Relaxed structures: C6H6IN

In C6H6IN, every N atom was replaced by P or As. Each began in the structure of C6H6IN, and the atoms and the lattice relaxed within its symmetry.

C6H6IN (P21/m), relaxed in HSE06+D3 (VASP):
{"group": "P2_1/m", "cell": {"a": 6.181, "b": 6.743, "c": 8.267, "beta": 92.9}, "sites": [["C", "2e", 0.1751, 0.75, 0.3068], ["C", "2e", 0.1963, 0.75, 0.6121], ["C", "2e", 0.2999, 0.75, 0.4662], ["C", "2e", 0.3174, 0.75, 0.7575], ["C", "2e", 0.4587, 0.25, 0.2497], ["C", "2e", 0.4753, 0.25, 0.5241], ["H", "2e", 0.0202, 0.75, 0.6124], ["H", "2e", 0.2405, 0.75, 0.8721], ["H", "2e", 0.2831, 0.75, 0.2065], ["H", "2e", 0.3855, 0.25, 0.6337], ["H", "4f", 0.0718, 0.6188, 0.2949], ["I", "2e", 0.2666, 0.25, 0.0321], ["N", "2e", 0.3562, 0.25, 0.3848]]}

C6H6IP (P21/m), relaxed in rVV10 (our DFT code):
{"group": "P2_1/m", "cell": {"a": 7.075, "b": 6.774, "c": 7.683, "beta": 93.73}, "sites": [["C", "2e", 0.1133, 0.75, 0.3096], ["C", "2e", 0.2313, 0.75, 0.6259], ["C", "2e", 0.2737, 0.75, 0.4494], ["C", "2e", 0.3682, 0.75, 0.7658], ["C", "2e", 0.4384, 0.25, 0.2584], ["C", "2e", 0.4611, 0.75, 0.4018], ["H", "2e", 0.0827, 0.75, 0.6564], ["H", "2e", 0.1674, 0.75, 0.179], ["H", "2e", 0.3193, 0.75, 0.8976], ["H", "2e", 0.486, 0.75, 0.2628], ["H", "4f", 0.0225, 0.6193, 0.3216], ["I", "2e", 0.2436, 0.25, 0.0331], ["P", "2e", 0.3349, 0.25, 0.4587]]}

C6H6IP (P21/m), relaxed in r2SCAN+D3(BJ) (our DFT code):
{"group": "P2_1/m", "cell": {"a": 7.09, "b": 6.818, "c": 7.774, "beta": 94.44}, "sites": [["C", "2e", 0.1158, 0.75, 0.3107], ["C", "2e", 0.2333, 0.75, 0.6219], ["C", "2e", 0.2756, 0.75, 0.4491], ["C", "2e", 0.3689, 0.75, 0.7609], ["C", "2e", 0.4388, 0.25, 0.2607], ["C", "2e", 0.4617, 0.75, 0.4047], ["H", "2e", 0.0857, 0.75, 0.6497], ["H", "2e", 0.1686, 0.75, 0.1829], ["H", "2e", 0.3206, 0.75, 0.8898], ["H", "2e", 0.4859, 0.75, 0.2684], ["H", "4f", 0.026, 0.6212, 0.3223], ["I", "2e", 0.2474, 0.25, 0.0381], ["P", "2e", 0.3367, 0.25, 0.456]]}

C6H6IAs (P21/m), relaxed in rVV10 (our DFT code):
{"group": "P2_1/m", "cell": {"a": 7.215, "b": 6.825, "c": 7.644, "beta": 93.54}, "sites": [["As", "2e", 0.4926, 0.75, 0.3367], ["C", "2e", 0.2132, 0.75, 0.597], ["C", "2e", 0.2532, 0.75, 0.4217], ["C", "2e", 0.3306, 0.25, 0.1151], ["C", "2e", 0.3488, 0.75, 0.7366], ["C", "2e", 0.3803, 0.25, 0.4429], ["C", "2e", 0.4579, 0.25, 0.2802], ["H", "2e", 0.0684, 0.75, 0.6312], ["H", "2e", 0.1843, 0.25, 0.1467], ["H", "2e", 0.2293, 0.25, 0.4462], ["H", "2e", 0.299, 0.75, 0.8689], ["H", "4f", 0.3549, 0.1204, 0.034], ["I", "2e", 0.0286, 0.75, 0.2251]]}

C6H6IAs (P21/m), relaxed in r2SCAN+D3(BJ) (our DFT code):
{"group": "P2_1/m", "cell": {"a": 7.315, "b": 6.879, "c": 7.627, "beta": 94.37}, "sites": [["As", "2e", 0.4829, 0.75, 0.3376], ["C", "2e", 0.2168, 0.75, 0.5982], ["C", "2e", 0.252, 0.75, 0.4227], ["C", "2e", 0.3296, 0.25, 0.1192], ["C", "2e", 0.353, 0.75, 0.7361], ["C", "2e", 0.387, 0.25, 0.4461], ["C", "2e", 0.4582, 0.25, 0.2828], ["H", "2e", 0.0758, 0.75, 0.6331], ["H", "2e", 0.1872, 0.25, 0.1516], ["H", "2e", 0.2391, 0.25, 0.4509], ["H", "2e", 0.3078, 0.75, 0.8685], ["H", "4f", 0.352, 0.1224, 0.0383], ["I", "2e", 0.0277, 0.75, 0.2311]]}
